Relaxed structures: V2MoIr

In V2MoIr, one V atom in 16 was replaced by Zr, Sn or W. All runs used one cell of 32 atoms, in which the atoms and the lattice relaxed.

V2MoIr (Fm-3m), relaxed in BEEF-vdW (VASP):
{"group": "Fm-3m", "cell": {"a": 6.096}, "sites": [["Ir", "4b", 0, 0, 0.5], ["Mo", "4a", 0, 0, 0], ["V", "8c", 0.25, 0.25, 0.25]]}

V2MoIr (Fm-3m), relaxed in r2SCAN+SOC (our DFT code):
{"group": "Fm-3m", "cell": {"a": 6.057}, "sites": [["Ir", "4b", 0, 0, 0.5], ["Mo", "4a", 0, 0, 0], ["V", "8c", 0.25, 0.25, 0.25]]}

Zr substituting for V in V2MoIr (Fm-3m), 1 in 16, relaxed in r2SCAN (our DFT code):
{"group": "F-43m", "cell": {"a": 12.187}, "sites": [["Ir", "16e", 0.1238, 0.1238, 0.3762], ["Ir", "16e", 0.128, 0.128, 0.872], ["Mo", "16e", 0.1249, 0.1249, 0.6249], ["Mo", "16e", 0.1285, 0.1285, 0.1285], ["V", "4b", 0, 0, 0.5], ["V", "4c", 0.25, 0.25, 0.25], ["V", "4d", 0.25, 0.25, 0.75], ["V", "24f", 0, 0, 0.2534], ["V", "24g", 0.0003, 0.25, 0.25], ["Zr", "4a", 0, 0, 0]]}

Zr substituting for V in V2MoIr (Fm-3m), 1 in 16, relaxed in PBEsol (our DFT code):
{"group": "F-43m", "cell": {"a": 12.114}, "sites": [["Ir", "16e", 0.1241, 0.1241, 0.3759], ["Ir", "16e", 0.1279, 0.1279, 0.8721], ["Mo", "16e", 0.1249, 0.1249, 0.6249], ["Mo", "16e", 0.1283, 0.1283, 0.1283], ["V", "4b", 0, 0, 0.5], ["V", "4c", 0.25, 0.25, 0.25], ["V", "4d", 0.25, 0.25, 0.75], ["V", "24f", 0, 0, 0.2534], ["V", "24g", 0.0005, 0.25, 0.25], ["Zr", "4a", 0, 0, 0]]}

Zr substituting for V in V2MoIr (Fm-3m), 1 in 16, relaxed in BEEF-vdW (VASP):
{"group": "F-43m", "cell": {"a": 12.265}, "sites": [["Ir", "16e", 0.1239, 0.1239, 0.3761], ["Ir", "16e", 0.1279, 0.1279, 0.8721], ["Mo", "16e", 0.1249, 0.1249, 0.6249], ["Mo", "16e", 0.1285, 0.1285, 0.1285], ["V", "4b", 0, 0, 0.5], ["V", "4c", 0.25, 0.25, 0.25], ["V", "4d", 0.25, 0.25, 0.75], ["V", "24f", 0, 0, 0.2533], ["V", "24g", 0.0003, 0.25, 0.25], ["Zr", "4a", 0, 0, 0]]}

Zr substituting for V in V2MoIr (Fm-3m), 1 in 16, relaxed in r2SCAN+SOC (our DFT code):
{"group": "F-43m", "cell": {"a": 12.186}, "sites": [["Ir", "16e", 0.1239, 0.1239, 0.3761], ["Ir", "16e", 0.128, 0.128, 0.872], ["Mo", "16e", 0.1249, 0.1249, 0.6249], ["Mo", "16e", 0.1285, 0.1285, 0.1285], ["V", "4b", 0, 0, 0.5], ["V", "4c", 0.25, 0.25, 0.25], ["V", "4d", 0.25, 0.25, 0.75], ["V", "24f", 0, 0, 0.2534], ["V", "24g", 0.0002, 0.25, 0.25], ["Zr", "4a", 0, 0, 0]]}

Zr substituting for V in V2MoIr (Fm-3m), 1 in 16, relaxed in HSE06 (our DFT code):
{"group": "F-43m", "cell": {"a": 12.131}, "sites": [["Ir", "16e", 0.1224, 0.1224, 0.3776], ["Ir", "16e", 0.1287, 0.1287, 0.8713], ["Mo", "16e", 0.1249, 0.1249, 0.6249], ["Mo", "16e", 0.1288, 0.1288, 0.1288], ["V", "4b", 0, 0, 0.5], ["V", "4c", 0.25, 0.25, 0.25], ["V", "4d", 0.25, 0.25, 0.75], ["V", "24f", 0, 0, 0.252], ["V", "24g", 0.0015, 0.25, 0.25], ["Zr", "4a", 0, 0, 0]]}

Sn substituting for V in V2MoIr (Fm-3m), 1 in 16, relaxed in r2SCAN (our DFT code):
{"group": "F-43m", "cell": {"a": 12.176}, "sites": [["Ir", "16e", 0.1237, 0.1237, 0.3763], ["Ir", "16e", 0.1279, 0.1279, 0.8721], ["Mo", "16e", 0.1246, 0.1246, 0.6246], ["Mo", "16e", 0.1287, 0.1287, 0.1287], ["Sn", "4a", 0, 0, 0], ["V", "4b", 0, 0, 0.5], ["V", "4c", 0.25, 0.25, 0.25], ["V", "4d", 0.25, 0.25, 0.75], ["V", "24f", 0, 0, 0.2518], ["V", "24g", 0.0021, 0.25, 0.25]]}

Sn substituting for V in V2MoIr (Fm-3m), 1 in 16, relaxed in PBEsol (our DFT code):
{"group": "F-43m", "cell": {"a": 12.107}, "sites": [["Ir", "16e", 0.1242, 0.1242, 0.3758], ["Ir", "16e", 0.1278, 0.1278, 0.8722], ["Mo", "16e", 0.1247, 0.1247, 0.6247], ["Mo", "16e", 0.1286, 0.1286, 0.1286], ["Sn", "4a", 0, 0, 0], ["V", "4b", 0, 0, 0.5], ["V", "4c", 0.25, 0.25, 0.25], ["V", "4d", 0.25, 0.25, 0.75], ["V", "24f", 0, 0, 0.2528], ["V", "24g", 0.0018, 0.25, 0.25]]}

Sn substituting for V in V2MoIr (Fm-3m), 1 in 16, relaxed in BEEF-vdW (VASP):
{"group": "F-43m", "cell": {"a": 12.258}, "sites": [["Ir", "16e", 0.1239, 0.1239, 0.3761], ["Ir", "16e", 0.128, 0.128, 0.872], ["Mo", "16e", 0.1247, 0.1247, 0.6247], ["Mo", "16e", 0.1287, 0.1287, 0.1287], ["Sn", "4a", 0, 0, 0], ["V", "4b", 0, 0, 0.5], ["V", "4c", 0.25, 0.25, 0.25], ["V", "4d", 0.25, 0.25, 0.75], ["V", "24f", 0, 0, 0.2523], ["V", "24g", 0.002, 0.25, 0.25]]}

Sn substituting for V in V2MoIr (Fm-3m), 1 in 16, relaxed in r2SCAN+SOC (our DFT code):
{"group": "F-43m", "cell": {"a": 12.175}, "sites": [["Ir", "16e", 0.1237, 0.1237, 0.3763], ["Ir", "16e", 0.1279, 0.1279, 0.8721], ["Mo", "16e", 0.1247, 0.1247, 0.6247], ["Mo", "16e", 0.1287, 0.1287, 0.1287], ["Sn", "4a", 0, 0, 0], ["V", "4b", 0, 0, 0.5], ["V", "4c", 0.25, 0.25, 0.25], ["V", "4d", 0.25, 0.25, 0.75], ["V", "24f", 0, 0, 0.2519], ["V", "24g", 0.002, 0.25, 0.25]]}

Sn substituting for V in V2MoIr (Fm-3m), 1 in 16, relaxed in HSE06 (our DFT code):
{"group": "F-43m", "cell": {"a": 12.121}, "sites": [["Ir", "16e", 0.1218, 0.1218, 0.3782], ["Ir", "16e", 0.1285, 0.1285, 0.8715], ["Mo", "16e", 0.1248, 0.1248, 0.6248], ["Mo", "16e", 0.1291, 0.1291, 0.1291], ["Sn", "4a", 0, 0, 0], ["V", "4b", 0, 0, 0.5], ["V", "4c", 0.25, 0.25, 0.25], ["V", "4d", 0.25, 0.25, 0.75], ["V", "24f", 0, 0, 0.2499], ["V", "24g", 0.0035, 0.25, 0.25]]}

W substituting for V in V2MoIr (Fm-3m), 1 in 16, relaxed in r2SCAN (our DFT code):
{"group": "F-43m", "cell": {"a": 12.148}, "sites": [["Ir", "16e", 0.1248, 0.1248, 0.3752], ["Ir", "16e", 0.128, 0.128, 0.872], ["Mo", "16e", 0.1247, 0.1247, 0.6247], ["Mo", "16e", 0.1259, 0.1259, 0.1259], ["V", "4b", 0, 0, 0.5], ["V", "4c", 0.25, 0.25, 0.25], ["V", "4d", 0.25, 0.25, 0.75], ["V", "24f", 0, 0, 0.2496], ["V", "24g", 0.0011, 0.25, 0.25], ["W", "4a", 0, 0, 0]]}

W substituting for V in V2MoIr (Fm-3m), 1 in 16, relaxed in PBEsol (our DFT code):
{"group": "F-43m", "cell": {"a": 12.078}, "sites": [["Ir", "16e", 0.1247, 0.1247, 0.3753], ["Ir", "16e", 0.1279, 0.1279, 0.8721], ["Mo", "16e", 0.1248, 0.1248, 0.6248], ["Mo", "16e", 0.1261, 0.1261, 0.1261], ["V", "4b", 0, 0, 0.5], ["V", "4c", 0.25, 0.25, 0.25], ["V", "4d", 0.25, 0.25, 0.75], ["V", "24f", 0, 0, 0.2496], ["V", "24g", 0.0012, 0.25, 0.25], ["W", "4a", 0, 0, 0]]}

W substituting for V in V2MoIr (Fm-3m), 1 in 16, relaxed in BEEF-vdW (VASP):
{"group": "F-43m", "cell": {"a": 12.227}, "sites": [["Ir", "16e", 0.1245, 0.1245, 0.3755], ["Ir", "16e", 0.1283, 0.1283, 0.8717], ["Mo", "16e", 0.1248, 0.1248, 0.6248], ["Mo", "16e", 0.126, 0.126, 0.126], ["V", "4b", 0, 0, 0.5], ["V", "4c", 0.25, 0.25, 0.25], ["V", "4d", 0.25, 0.25, 0.75], ["V", "24f", 0, 0, 0.249], ["V", "24g", 0.0015, 0.25, 0.25], ["W", "4a", 0, 0, 0]]}

W substituting for V in V2MoIr (Fm-3m), 1 in 16, relaxed in r2SCAN+SOC (our DFT code):
{"group": "F-43m", "cell": {"a": 12.146}, "sites": [["Ir", "16e", 0.1248, 0.1248, 0.3752], ["Ir", "16e", 0.1278, 0.1278, 0.8722], ["Mo", "16e", 0.1247, 0.1247, 0.6247], ["Mo", "16e", 0.126, 0.126, 0.126], ["V", "4b", 0, 0, 0.5], ["V", "4c", 0.25, 0.25, 0.25], ["V", "4d", 0.25, 0.25, 0.75], ["V", "24f", 0, 0, 0.2498], ["V", "24g", 0.0009, 0.25, 0.25], ["W", "4a", 0, 0, 0]]}

W substituting for V in V2MoIr (Fm-3m), 1 in 16, relaxed in HSE06 (our DFT code):
{"group": "F-43m", "cell": {"a": 12.089}, "sites": [["Ir", "16e", 0.1245, 0.1245, 0.3755], ["Ir", "16e", 0.1302, 0.1302, 0.8698], ["Mo", "16e", 0.1243, 0.1243, 0.6243], ["Mo", "16e", 0.1261, 0.1261, 0.1261], ["V", "4b", 0, 0, 0.5], ["V", "4c", 0.25, 0.25, 0.25], ["V", "4d", 0.25, 0.25, 0.75], ["V", "24f", 0, 0, 0.2476], ["V", "24g", 0.0019, 0.25, 0.25], ["W", "4a", 0, 0, 0]]}
